Au7In3Sn2Bi3 (P3m1)

The starting structure is that of Au3In2 (P-3m1), with 2/9 of the Au replaced by Sn and 1/2 of the In replaced by Bi in one ordered arrangement.

Method
Structure relaxed by PBE in the program VASP. Relaxed separately: the machine-learned potential PET-MAD-S 1.6.

Computing times, on virtual CPUs of a shared server
Method | k-points | One run
PBE (VASP) | 8×8×2 | 2.1 min on 8 CPUs
PET-MAD-S 1.6 | n/a | under 1 s on 1 CPU
One run is the wall time to compute the 15-atom cell from scratch, at fixed geometry with those k-points, plus any analysis of its bands, orbitals and charges, which differs between methods.

A machine-learned potential finds that this structure, once disturbed, distorts and gains at least 7 meV per atom. The density of states is a broadened average over interpolated bands, and can be 20% or more from the value at the Fermi level itself. The k-mesh alone can make changes of about 3% in the density of states, so its trend here is hardly resolved.

Structure
The crystal is trigonal (P3m1). Its primitive cell in POSCAR format:
Au7In3Sn2Bi3
1.0
2.3103 -4.0016 0
2.3103 4.0016 0
0 0 20.4999
In Sn Au Bi
3 2 7 3
Direct
0.6667 0.3333 0.4392
0.6667 0.3333 0.7815
0.3333 0.6667 0.8797
0.3333 0.6667 0.0414
0 0 0.6676
0.6667 0.3333 0.2937
0 0 0.9826
0.6667 0.3333 0.6005
0.3333 0.6667 0.3982
0 0 0.3453
0.6667 0.3333 0.9234
0.3333 0.6667 0.7355
0.6667 0.3333 0.1335
0.3333 0.6667 0.233
0.3333 0.6667 0.545

Properties
Method | Formation energy (eV/atom) | Volume per atom (Å³) | Bulk modulus (GPa) | Density of states within 0.4 eV of E_F (states/eV per atom)
PBE | −0.063 | 25.27 | n/a | 0.43
PET-MAD-S 1.6 | −0.038 | 24.51 | 64 | n/a

It has no band gap in PBE.

Stability
At 0 K, PET-MAD-S 1.6 finds it unstable, with imaginary vibration in a supercell of 60 atoms (down to 25i cm⁻¹).